Relaxed structures: InAlSb2

One point defect at a time was put into InAlSb2: In-on-Al antisite (site 1 of 2); In vacancy (site 2 of 2); Sb vacancy (next to 1 Al and 3 In). The perfect cell has 32 atoms. Its lattice was held, and the atoms relaxed.

InAlSb2 (R3m), relaxed in r2SCAN:
{"group": "R3m", "cell": {"a": 4.5, "c": 44.127}, "sites": [["Al", "3a", 0, 0, 0.498], ["Al", "3a", 0, 0, 0.7518], ["In", "3a", 0, 0, 0.0021], ["In", "3a", 0, 0, 0.2483], ["Sb", "3a", 0, 0, 0.0664], ["Sb", "3a", 0, 0, 0.3123], ["Sb", "3a", 0, 0, 0.5585], ["Sb", "3a", 0, 0, 0.8126]]}

InAlSb2 (R3m), relaxed in PBEsol:
{"group": "R3m", "cell": {"a": 4.482, "c": 43.883}, "sites": [["Al", "3a", 0, 0, 0.2483], ["Al", "3a", 0, 0, 0.502], ["In", "3a", 0, 0, 0.7516], ["In", "3a", 0, 0, 0.9979], ["Sb", "3a", 0, 0, 0.1874], ["Sb", "3a", 0, 0, 0.4414], ["Sb", "3a", 0, 0, 0.6877], ["Sb", "3a", 0, 0, 0.9336]]}

A neutral In-on-Al antisite (site 1 of 2) in InAlSb2 (R3m), 32-atom cell, relaxed in r2SCAN:
{"group": "R3m", "cell": {"a": 9.001, "c": 44.127}, "sites": [["Al", "3a", 0, 0, 0.9981], ["Al", "9b", 0.0001, 0.5, 0.2518], ["Al", "9b", 0.1674, 0.3349, 0.3319], ["In", "3a", 0, 0, 0.2516], ["In", "3a", 0, 0, 0.5022], ["In", "3a", 0, 0, 0.7482], ["In", "9b", 0, 0.5, 0.7484], ["In", "9b", 0.0015, 0.5008, 0.5015], ["Sb", "3a", 0, 0, 0.0585], ["Sb", "3a", 0, 0, 0.3153], ["Sb", "3a", 0, 0, 0.5665], ["Sb", "3a", 0, 0, 0.8116], ["Sb", "9b", 0.012, 0.506, 0.5654], ["Sb", "9b", 0.1667, 0.3334, 0.646], ["Sb", "9b", 0.1668, 0.3336, 0.1456], ["Sb", "9b", 0.167, 0.334, 0.3921]]}

A neutral In-on-Al antisite (site 1 of 2) in InAlSb2 (R3m), 32-atom cell, relaxed in PBEsol:
{"group": "R3m", "cell": {"a": 8.964, "c": 43.883}, "sites": [["Al", "3a", 0, 0, 0.002], ["Al", "9b", 0.0017, 0.5008, 0.0015], ["Al", "9b", 0.1668, 0.3336, 0.0816], ["In", "3a", 0, 0, 0.2517], ["In", "3a", 0, 0, 0.4979], ["In", "3a", 0, 0, 0.7484], ["In", "9b", 0.1667, 0.3334, 0.5849], ["In", "9b", 0.1674, 0.3348, 0.8318], ["Sb", "3a", 0, 0, 0.1884], ["Sb", "3a", 0, 0, 0.4336], ["Sb", "3a", 0, 0, 0.6846], ["Sb", "3a", 0, 0, 0.9414], ["Sb", "9b", 0, 0.5, 0.6873], ["Sb", "9b", 0.0002, 0.5001, 0.1877], ["Sb", "9b", 0.0006, 0.5003, 0.9411], ["Sb", "9b", 0.1725, 0.345, 0.7679]]}

A neutral In vacancy (site 2 of 2) in InAlSb2 (R3m), 32-atom cell, relaxed in r2SCAN:
{"group": "R3m", "cell": {"a": 9.001, "c": 44.127}, "sites": [["Al", "3a", 0, 0, 0.4986], ["Al", "3a", 0, 0, 0.7524], ["Al", "9b", 0.0004, 0.5002, 0.752], ["Al", "9b", 0.1678, 0.3356, 0.8336], ["In", "3a", 0, 0, 0.0014], ["In", "9b", 0.0162, 0.5081, 0.0013], ["In", "9b", 0.1722, 0.3445, 0.5799], ["Sb", "3a", 0, 0, 0.0661], ["Sb", "3a", 0, 0, 0.3036], ["Sb", "3a", 0, 0, 0.5592], ["Sb", "3a", 0, 0, 0.8143], ["Sb", "9b", 0.0006, 0.5003, 0.0663], ["Sb", "9b", 0.0007, 0.5004, 0.813], ["Sb", "9b", 0.004, 0.502, 0.3115], ["Sb", "9b", 0.1876, 0.3752, 0.8943]]}

A neutral In vacancy (site 2 of 2) in InAlSb2 (R3m), 32-atom cell, relaxed in PBEsol:
{"group": "R3m", "cell": {"a": 8.964, "c": 43.883}, "sites": [["Al", "3a", 0, 0, 0.2475], ["Al", "3a", 0, 0, 0.5013], ["Al", "9b", 0.0029, 0.5014, 0.499], ["Al", "9b", 0.1669, 0.3338, 0.5813], ["In", "3a", 0, 0, 0.9989], ["In", "9b", 0.0147, 0.5073, 0.7538], ["In", "9b", 0.1765, 0.353, 0.3325], ["Sb", "3a", 0, 0, 0.1852], ["Sb", "3a", 0, 0, 0.4404], ["Sb", "3a", 0, 0, 0.699], ["Sb", "3a", 0, 0, 0.934], ["Sb", "9b", 0.0523, 0.5261, 0.438], ["Sb", "9b", 0.1671, 0.3343, 0.2673], ["Sb", "9b", 0.1673, 0.3346, 0.52], ["Sb", "9b", 0.1691, 0.3382, 0.0221]]}

A neutral Sb vacancy (next to 1 Al and 3 In) in InAlSb2 (R3m), 32-atom cell, relaxed in r2SCAN:
{"group": "R3m", "cell": {"a": 9.001, "c": 44.127}, "sites": [["Al", "3a", 0, 0, 0.4932], ["Al", "3a", 0, 0, 0.7521], ["Al", "9b", 0.0044, 0.5022, 0.5003], ["Al", "9b", 0.1667, 0.3335, 0.0855], ["In", "3a", 0, 0, 0.2467], ["In", "3a", 0, 0, 0.9995], ["In", "9b", 0.0009, 0.5004, 0.0022], ["In", "9b", 0.047, 0.5235, 0.2462], ["Sb", "3a", 0, 0, 0.066], ["Sb", "3a", 0, 0, 0.3116], ["Sb", "3a", 0, 0, 0.8129], ["Sb", "9b", 0.0002, 0.5001, 0.0668], ["Sb", "9b", 0.0042, 0.5021, 0.8139], ["Sb", "9b", 0.005, 0.5025, 0.3111], ["Sb", "9b", 0.0086, 0.5043, 0.5604]]}

A neutral Sb vacancy (next to 1 Al and 3 In) in InAlSb2 (R3m), 32-atom cell, relaxed in PBEsol:
{"group": "R3m", "cell": {"a": 8.964, "c": 43.883}, "sites": [["Al", "3a", 0, 0, 0.003], ["Al", "3a", 0, 0, 0.7475], ["Al", "9b", 0.0008, 0.5004, 0.7472], ["Al", "9b", 0.1687, 0.3375, 0.3321], ["In", "3a", 0, 0, 0.2551], ["In", "3a", 0, 0, 0.5008], ["In", "9b", 0.0002, 0.5001, 0.4977], ["In", "9b", 0.2004, 0.4008, 0.5898], ["Sb", "3a", 0, 0, 0.1895], ["Sb", "3a", 0, 0, 0.4338], ["Sb", "3a", 0, 0, 0.6867], ["Sb", "9b", 0.1668, 0.3335, 0.7664], ["Sb", "9b", 0.1684, 0.3369, 0.0185], ["Sb", "9b", 0.1697, 0.3394, 0.5239], ["Sb", "9b", 0.1739, 0.3477, 0.2717]]}
